Relaxed structures: Sc3Ni2Ag

Biaxial strain was applied to Sc3Ni2Ag in the (100) plane. Positive strain is tensile. Indices refer to the conventional cell of the ordered crystal (P4/mmm). The atoms and the rest of the lattice relaxed, so that the only stress is the imposed one.

Sc3Ni2Ag (P4/mmm), -2.4% biaxial strain in the (100) plane, relaxed in r2SCAN (VASP):
{"group": "Pmmm", "cell": {"a": 3.12, "b": 3.28, "c": 9.782}, "sites": [["Ag", "1h", 0.5, 0.5, 0.5], ["Ni", "2t", 0.5, 0.5, 0.1568], ["Sc", "1a", 0, 0, 0], ["Sc", "2q", 0, 0, 0.3099]]}

Sc3Ni2Ag (P4/mmm), -2.4% biaxial strain in the (100) plane, relaxed in PBEsol (VASP):
{"group": "Pmmm", "cell": {"a": 3.094, "b": 3.254, "c": 9.674}, "sites": [["Ag", "1h", 0.5, 0.5, 0.5], ["Ni", "2t", 0.5, 0.5, 0.1574], ["Sc", "1a", 0, 0, 0], ["Sc", "2q", 0, 0, 0.3104]]}

Sc3Ni2Ag (P4/mmm), -1.2% biaxial strain in the (100) plane, relaxed in r2SCAN (VASP):
{"group": "Pmmm", "cell": {"a": 3.158, "b": 3.239, "c": 9.902}, "sites": [["Ag", "1h", 0.5, 0.5, 0.5], ["Ni", "2t", 0.5, 0.5, 0.1564], ["Sc", "1a", 0, 0, 0], ["Sc", "2q", 0, 0, 0.3088]]}

Sc3Ni2Ag (P4/mmm), -1.2% biaxial strain in the (100) plane, relaxed in PBEsol (VASP):
{"group": "Pmmm", "cell": {"a": 3.132, "b": 3.213, "c": 9.793}, "sites": [["Ag", "1h", 0.5, 0.5, 0.5], ["Ni", "2t", 0.5, 0.5, 0.157], ["Sc", "1a", 0, 0, 0], ["Sc", "2q", 0, 0, 0.3093]]}

Sc3Ni2Ag (P4/mmm), +1.2% biaxial strain in the (100) plane, relaxed in r2SCAN (VASP):
{"group": "Pmmm", "cell": {"a": 3.156, "b": 3.235, "c": 10.143}, "sites": [["Ag", "1h", 0.5, 0.5, 0.5], ["Ni", "2t", 0.5, 0.5, 0.1557], ["Sc", "1a", 0, 0, 0], ["Sc", "2q", 0, 0, 0.3065]]}

Sc3Ni2Ag (P4/mmm), +1.2% biaxial strain in the (100) plane, relaxed in PBEsol (VASP):
{"group": "Pmmm", "cell": {"a": 3.127, "b": 3.208, "c": 10.031}, "sites": [["Ag", "1h", 0.5, 0.5, 0.5], ["Ni", "2t", 0.5, 0.5, 0.1563], ["Sc", "1a", 0, 0, 0], ["Sc", "2q", 0, 0, 0.3072]]}

Sc3Ni2Ag (P4/mmm), +2.4% biaxial strain in the (100) plane, relaxed in r2SCAN (VASP):
{"group": "Pmmm", "cell": {"a": 3.115, "b": 3.273, "c": 10.263}, "sites": [["Ag", "1h", 0.5, 0.5, 0.5], ["Ni", "2t", 0.5, 0.5, 0.1553], ["Sc", "1a", 0, 0, 0], ["Sc", "2q", 0, 0, 0.3053]]}

Sc3Ni2Ag (P4/mmm), +2.4% biaxial strain in the (100) plane, relaxed in PBEsol (VASP):
{"group": "Pmmm", "cell": {"a": 3.085, "b": 3.246, "c": 10.15}, "sites": [["Ag", "1h", 0.5, 0.5, 0.5], ["Ni", "2t", 0.5, 0.5, 0.1561], ["Sc", "1a", 0, 0, 0], ["Sc", "2q", 0, 0, 0.3063]]}

Sc3Ni2Ag (P4/mmm), +2.4% biaxial strain in the (100) plane, other dimensions held, relaxed in r2SCAN (VASP):
{"group": "Pmmm", "cell": {"a": 3.197, "b": 3.273, "c": 10.263}, "sites": [["Ag", "1h", 0.5, 0.5, 0.5], ["Ni", "2t", 0.5, 0.5, 0.1555], ["Sc", "1a", 0, 0, 0], ["Sc", "2q", 0, 0, 0.3053]]}

Sc3Ni2Ag (P4/mmm), +2.4% biaxial strain in the (100) plane, other dimensions held, relaxed in PBEsol (VASP):
{"group": "Pmmm", "cell": {"a": 3.17, "b": 3.246, "c": 10.15}, "sites": [["Ag", "1h", 0.5, 0.5, 0.5], ["Ni", "2t", 0.5, 0.5, 0.1563], ["Sc", "1a", 0, 0, 0], ["Sc", "2q", 0, 0, 0.3062]]}
